Relaxed structures: Ca3LaNi8

In Ca3LaNi8, a fraction x of the Ca atoms was replaced by Sr. Every composition used one cell of 12 atoms with 3 of these sites, and the atoms and the lattice relaxed.

Ca3LaNi8 (R3m), relaxed in PBEsol (VASP):
{"group": "R3m", "cell": {"a": 5.026, "c": 24.639}, "sites": [["Ca", "3a", 0, 0, 0.0003], ["Ca", "3a", 0, 0, 0.5055], ["Ca", "3a", 0, 0, 0.877], ["La", "3a", 0, 0, 0.3787], ["Ni", "3a", 0, 0, 0.1909], ["Ni", "3a", 0, 0, 0.6898], ["Ni", "9b", 0.0001, 0.5, 0.9402], ["Ni", "9b", 0.1673, 0.3346, 0.7741]]}

SrCa2LaNi8 (R3m), relaxed in PBEsol (VASP):
{"group": "R3m", "cell": {"a": 5.055, "c": 24.902}, "sites": [["Ca", "3a", 0, 0, 0.1237], ["Ca", "3a", 0, 0, 0.4944], ["La", "3a", 0, 0, 0.6201], ["Ni", "3a", 0, 0, 0.3096], ["Ni", "3a", 0, 0, 0.8095], ["Ni", "9b", 0.0007, 0.5004, 0.0614], ["Ni", "9b", 0.1671, 0.3342, 0.8913], ["Sr", "3a", 0, 0, 0.9998]]}

Sr2CaLaNi8 (R3m), relaxed in PBEsol (VASP):
{"group": "R3m", "cell": {"a": 5.101, "c": 25.016}, "sites": [["Ca", "3a", 0, 0, 0.877], ["La", "3a", 0, 0, 0.3787], ["Ni", "3a", 0, 0, 0.1911], ["Ni", "3a", 0, 0, 0.6902], ["Ni", "9b", 0.0002, 0.5001, 0.4405], ["Ni", "9b", 0.0022, 0.5011, 0.9402], ["Sr", "3a", 0, 0, 0.0005], ["Sr", "3a", 0, 0, 0.5053]]}

Sr3LaNi8 (R3m), relaxed in PBEsol (VASP):
{"group": "R3m", "cell": {"a": 5.144, "c": 25.165}, "sites": [["La", "3a", 0, 0, 0.6215], ["Ni", "3a", 0, 0, 0.3096], ["Ni", "3a", 0, 0, 0.8094], ["Ni", "9b", 0.0025, 0.5012, 0.561], ["Ni", "9b", 0.1685, 0.3369, 0.3915], ["Sr", "3a", 0, 0, 0.1229], ["Sr", "3a", 0, 0, 0.4952], ["Sr", "3a", 0, 0, 0.9989]]}
